Relaxed structures: TaSi2

Films of TaSi2 with (001) faces were cut to different thicknesses. Each has the bulk's composition, and bare surfaces. The in-plane lattice was held at the bulk's, and all atoms relaxed.

The (001) surface of TaSi2 (I4/mmm), 4.1 Å film, relaxed in PBEsol (GPAW):
3
Lattice="3.2589 0 0 0 3.2589 0 0 0 15.7494" pbc="T T F"
Si 0 0 6.643
Ta 1.629 1.629 7.875
Si 0 0 9.106

The (001) surface of TaSi2 (I4/mmm), 8.2 Å film, relaxed in PBEsol (GPAW):
6
Lattice="3.2589 0 0 0 3.2589 0 0 0 19.8333" pbc="T T F"
Si 0 0 6.745
Ta 1.629 1.629 7.892
Si 0 0 9.284
Si 1.629 1.629 10.549
Ta 0 0 11.941
Si 1.629 1.629 13.088

The (001) surface of TaSi2 (I4/mmm), 12.3 Å film, relaxed in PBEsol (GPAW):
9
Lattice="3.2589 0 0 0 3.2589 0 0 0 23.9171" pbc="T T F"
Si 0 0 6.748
Ta 1.629 1.629 7.894
Si 0 0 9.281
Si 1.629 1.629 10.588
Ta 0 0 11.959
Si 1.629 1.629 13.329
Si 0 0 14.636
Ta 1.629 1.629 16.024
Si 0 0 17.169

The (001) surface of TaSi2 (I4/mmm), 16.3 Å film, relaxed in PBEsol (GPAW):
12
Lattice="3.2589 0 0 0 3.2589 0 0 0 28.001" pbc="T T F"
Si 0 0 6.759
Ta 1.629 1.629 7.897
Si 0 0 9.29
Si 1.629 1.629 10.597
Ta 0 0 11.961
Si 1.629 1.629 13.336
Si 0 0 14.666
Ta 1.629 1.629 16.04
Si 0 0 17.404
Si 1.629 1.629 18.711
Ta 0 0 20.104
Si 1.629 1.629 21.242
